Hexagonal AuCu3 from first principles

The starting structure is that of Cu (P6_3/mmc), with 1/4 of the Cu replaced by Au in one ordered arrangement.

The geometry is from PBEsol (VASP, 500 eV cutoff) under symmetry constraints. Values from the machine-learned potential MACE-MPA-0 follow a separate relaxation.

Computing times, on virtual CPUs of a shared server
Method | k-points | One run
PBEsol (VASP) | 15×15×4 | not given
SCAN (GPAW) | 15×15×4 | 97 s on 4 CPUs
MACE-MPA-0 | n/a | under 1 s on 1 CPU
One run is the wall time to compute the 4-atom cell from scratch, at fixed geometry with those k-points, plus any analysis of its bands, orbitals and charges, which differs between methods.

The density of states is a broadened average over interpolated bands, and can be 20% or more from the value at the Fermi level itself.

Hexagonal, P-6m2 (No. 187), with a = 2.686 Å, c = 8.430 Å
Cu 1e (2/3, 1/3, 0), 2g (0, 0, 0.233)
Au 1f (2/3, 1/3, 1/2)

Property | Method and value
Formation energy (eV/atom) | PBEsol gives 0.074, MACE-MPA-0 gives 0.067
Bulk modulus (GPa) | PBEsol gives 163, MACE-MPA-0 gives 129
Density of states within 0.4 eV of E_F (states/eV per atom) | PBEsol gives 0.31
Shear modulus (GPa) | PBEsol gives 46, MACE-MPA-0 gives 38

The force field EAM disagrees on the shear modulus, giving 22 GPa.

A sample of this composition has been made, with a cell that fits Fm-3m (Benisek et al., 2015).

At 0 K, PBEsol finds no imaginary vibration at the zone centre. In PBEsol it is unstable against its elements.